Crystal record: Ho3Ni2P6 (I4/mmm)

The starting structure is that of La3V2N6 (I4/mmm), with La replaced by Ho, V replaced by Ni, and N replaced by P.

VASP relaxed the atoms and the lattice in PBE, with PBE PAW potentials (P, Ni_pv, Ho_3), a 520 eV cutoff, Gaussian smearing of 0.1 eV and 7×7×7 k-points along the computed cell's own vectors. The spins are collinear and spin–orbit coupling is left out, so no moment has an orbital part. An atom's moment is the part within a sphere round it, so the atoms' moments needn't add up to the cell's.

Computing times, on virtual CPUs of a shared Intel Xeon server
Method | k-points | Work | Runs | Total CPU time
PBE (VASP) | 7×7×7 | 1 cell of 11 atoms, relaxed | 7 | 5.6 h
A total includes any relaxation, mostly from another method's geometry, and further runs for band edges, spin states, other properties or references, whose cells and meshes can differ.

A machine-learned potential finds that the relaxed structure, once disturbed, distorts and gains about 17 meV per atom or more. The atoms moved far, or the cell changed much in shape, as it relaxed. So its bonds may not be those of the starting structure. The 4f electrons of Ho are frozen in the core, as in Ho³⁺, so no computed moment includes theirs. By Hund's rules the free ion has 10 μB, from spin and orbit together, and a crystal's field can lower that. The PBE formation energy is against the pure elements, each relaxed by the same method, and has no fitted corrections. In a test on known compounds, such values lay typically 0.05 eV per atom from measured enthalpies, and over 0.18 in one case of ten. It doesn't show whether the crystal is stable against other compounds.

Property | Method and value
Net spin moment of the 11-atom cell, without the 4f electrons of Ho | PBE gives 0.00 μB
Formation energy | PBE gives −0.840 eV/atom
Volume | PBE gives 18.28 Å³ per atom

In PBE the state given has no atom with a moment of 0.1 μB or more, and no gap or one of under 0.1 eV. Its spins started with sizes of 1.5 μB on Ni. The crystal was first relaxed from a start with parallel spins, and two other patterns of signs were then tried at that geometry. Both ended with much the same moments as the first. An order that wasn't tried may lie lower. The relaxation kept the symmetry of the atoms and their starting spins. Any distortions of under 0.02 Å were then averaged out.

The crystal is tetragonal (I4/mmm). Its 11-atom cell in POSCAR format:
Ho3Ni2P6
1.0
0 -3.8825 0
-3.8825 0 0
1.9412 -1.9412 -13.342
P Ni Ho
6 2 3
Direct
0.0797 0.4203 0.8407
0.5797 0.9203 0.8407
0.9203 0.5797 0.1593
0.4203 0.0797 0.1593
0.7071 0.2929 0.5859
0.2929 0.7071 0.4141
0.3772 0.6228 0.2456
0.6228 0.3772 0.7544
0 0 0
0.8123 0.1877 0.3755
0.1877 0.8123 0.6245

Spin moments in μB, without the 4f electrons of Ho, in the same order of atoms:
PBE: 0.00 0.00 0.00 0.00 0.00 0.00 0.00 0.00 0.00 0.00 0.00